Relaxed structures: AgAlS2

Films of AgAlS2 were cut with (10-10) or (11-20) faces. Each has the bulk's composition, and bare surfaces. Indices refer to the conventional cell of the ordered crystal (R-3m). The in-plane lattice was held at the bulk's, and all atoms relaxed.

AgAlS2 (R-3m), relaxed in r2SCAN+D3(BJ):
{"group": "R-3m", "cell": {"a": 3.502, "c": 21.802}, "sites": [["Ag", "3a", 0, 0, 0], ["Al", "3b", 0, 0, 0.5], ["S", "6c", 0, 0, 0.1078]]}

The (10-10) surface of AgAlS2 (R-3m), 10.1 Å film, relaxed in r2SCAN:
40
Lattice="21.8607 0 0 0 3.5294 0 0 0 22.1196" pbc="T T F"
S 5.661 1.765 6.36
S 10.299 1.765 6.465
S 17.496 0 6.765
Ag 7.982 1.765 6.774
Al 18.896 1.765 6.865
Al 4.547 0 7.389
Ag 15.178 0 7.499
S 2.914 1.765 7.765
S 12.881 0 8.084
Al 11.229 1.765 8.49
Ag 0.655 1.765 8.905
S 20.009 1.765 8.858
Ag 7.691 0 9.464
S 5.244 0 9.603
S 10.134 0 9.677
Ag 14.279 1.765 9.718
Al 18.619 0 9.789
Al 3.636 1.765 10.11
S 17.016 1.765 10.144
S 2.038 0 10.571
S 12.536 1.765 11.548
Al 10.938 0 12.01
S 19.418 0 11.975
Al 17.816 1.765 12.33
Ag 0.295 0 12.402
S 4.439 1.765 12.442
S 9.329 1.765 12.516
Ag 6.882 1.765 12.656
Ag 13.919 0 13.214
S 16.425 0 13.261
Al 3.345 0 13.63
S 1.692 1.765 14.035
S 11.659 0 14.355
Ag 21.256 1.765 14.621
Al 10.026 1.765 14.731
Ag 6.592 0 15.346
Al 17.538 0 15.255
S 18.939 1.765 15.355
S 4.274 0 15.655
S 8.913 0 15.76

The (10-10) surface of AgAlS2 (R-3m), 10.1 Å film, relaxed in PBEsol:
40
Lattice="21.6745 0 0 0 3.5101 0 0 0 22.1196" pbc="T T F"
S 5.63 1.755 6.481
S 10.26 1.755 6.662
Ag 7.946 1.755 6.914
Al 18.952 1.755 6.937
S 17.474 0 7.2
Al 4.497 0 7.513
Ag 15.156 0 7.753
S 2.859 1.755 7.945
S 12.853 0 8.14
Al 11.299 1.755 8.71
S 19.976 1.755 8.971
Ag 7.637 0 9.349
Ag 0.714 1.755 9.357
S 5.276 0 9.685
S 9.993 0 9.66
Al 18.42 0 9.67
Ag 14.394 1.755 9.902
Al 3.722 1.755 10.19
S 16.881 1.755 10.22
S 2.16 0 10.857
S 12.289 1.755 11.262
Al 10.728 0 11.929
S 19.243 0 11.9
Ag 0.056 0 12.218
S 9.174 1.755 12.435
Al 17.704 1.755 12.45
S 4.457 1.755 12.459
Ag 13.736 0 12.763
Ag 6.812 1.755 12.771
S 16.148 0 13.149
Al 3.15 0 13.41
S 1.597 1.755 13.98
S 11.591 0 14.175
Ag 20.968 1.755 14.367
Al 9.952 1.755 14.607
S 18.651 1.755 14.92
Ag 6.504 0 15.206
Al 17.172 0 15.182
S 4.189 0 15.458
S 8.82 0 15.639

The (10-10) surface of AgAlS2 (R-3m), 10.1 Å film, relaxed in r2SCAN+D3(BJ):
40
Lattice="21.801 0 0 0 3.5021 0 0 0 22.1196" pbc="T T F"
S 5.696 1.751 6.429
S 10.331 1.751 6.499
Ag 8.017 1.751 6.847
S 17.509 0 6.912
Al 18.943 1.751 6.886
Al 4.563 0 7.443
Ag 15.186 0 7.577
S 2.928 1.751 7.809
S 12.897 0 8.158
Al 11.264 1.751 8.532
S 19.997 1.751 8.909
Ag 0.678 1.751 8.983
Ag 7.683 0 9.503
S 5.252 0 9.654
S 10.11 0 9.665
Al 18.558 0 9.754
Ag 14.364 1.751 9.812
Al 3.65 1.751 10.145
S 16.977 1.751 10.163
S 2.06 0 10.625
S 12.474 1.751 11.495
Al 10.884 0 11.974
S 19.358 0 11.956
Ag 0.17 0 12.308
Al 17.777 1.751 12.366
S 4.424 1.751 12.455
S 9.282 1.751 12.465
Ag 6.851 1.751 12.617
Ag 13.856 0 13.136
S 16.338 0 13.211
Al 3.27 0 13.588
S 1.637 1.751 13.962
S 11.606 0 14.311
Ag 21.149 1.751 14.543
Al 9.971 1.751 14.677
Al 17.392 0 15.234
S 18.826 1.751 15.208
Ag 6.517 0 15.272
S 4.203 0 15.621
S 8.838 0 15.69

The (11-20) surface of AgAlS2 (R-3m), 12.3 Å film, relaxed in r2SCAN:
28
Lattice="7.5664 0.0061 0 -1.651 5.8859 0 0 0 23.5304" pbc="T T F"
S 4.473 2.099 6.334
S 1.442 3.793 6.334
Ag -0.825 2.943 6.733
Al 3.783 0.003 6.864
Al 2.958 2.946 8.029
Ag 0 0 8.339
S 2.2 0.735 8.311
S 3.716 5.157 8.311
S 4.463 2.288 9.97
Ag -0.825 2.943 9.989
S 1.452 3.604 9.97
Al 3.783 0.003 10.058
Ag 0 0 11.765
S 2.26 0.655 11.765
Al 2.958 2.946 11.765
S 3.656 5.237 11.765
Al 3.783 0.003 13.472
Ag -0.825 2.943 13.542
S 4.463 2.288 13.561
S 1.452 3.604 13.561
Ag 0 0 15.192
S 2.2 0.735 15.219
S 3.716 5.157 15.219
Al 2.958 2.946 15.501
Al 3.783 0.003 16.666
Ag -0.825 2.943 16.797
S 4.473 2.099 17.197
S 1.442 3.793 17.197

The (11-20) surface of AgAlS2 (R-3m), 12.3 Å film, relaxed in PBEsol:
28
Lattice="7.5037 0 0 -1.642 5.8538 0 0 0 23.5304" pbc="T T F"
S 4.45 2.108 6.376
S 1.412 3.746 6.376
Ag -0.821 2.927 6.821
Al 3.752 0 6.885
Al 2.931 2.927 8.07
S 2.171 0.723 8.343
S 3.69 5.131 8.343
Ag 0 0 8.434
S 4.432 2.281 9.978
Ag -0.821 2.927 9.972
S 1.43 3.572 9.978
Al 3.752 0 10.061
Ag 0 0 11.765
S 2.231 0.645 11.765
Al 2.931 2.927 11.765
S 3.63 5.209 11.765
Al 3.752 0 13.47
S 4.432 2.281 13.552
Ag -0.821 2.927 13.559
S 1.43 3.572 13.552
Ag 0 0 15.097
S 2.171 0.723 15.187
S 3.69 5.131 15.187
Al 2.931 2.927 15.461
Al 3.752 0 16.645
Ag -0.821 2.927 16.71
S 4.45 2.108 17.155
S 1.412 3.746 17.155

The (11-20) surface of AgAlS2 (R-3m), 12.3 Å film, relaxed in r2SCAN+D3(BJ):
28
Lattice="7.543 0.0159 0 -1.6382 5.8404 0 0 0 23.5304" pbc="T T F"
S 4.466 2.098 6.358
S 1.439 3.758 6.358
Ag -0.819 2.92 6.813
Al 3.772 0.008 6.881
Al 2.952 2.928 8.051
S 2.193 0.729 8.334
S 3.712 5.127 8.334
Ag 0 0 8.425
S 4.456 2.281 9.983
Ag -0.819 2.92 10.034
S 1.449 3.575 9.983
Al 3.772 0.008 10.065
Ag 0 0 11.765
S 2.251 0.651 11.765
Al 2.952 2.928 11.765
S 3.654 5.205 11.765
Al 3.772 0.008 13.466
S 4.456 2.281 13.547
Ag -0.819 2.92 13.497
S 1.449 3.575 13.547
Ag 0 0 15.105
S 2.193 0.729 15.196
S 3.712 5.127 15.196
Al 2.952 2.928 15.48
Al 3.772 0.008 16.649
Ag -0.819 2.92 16.717
S 4.466 2.098 17.172
S 1.439 3.758 17.172
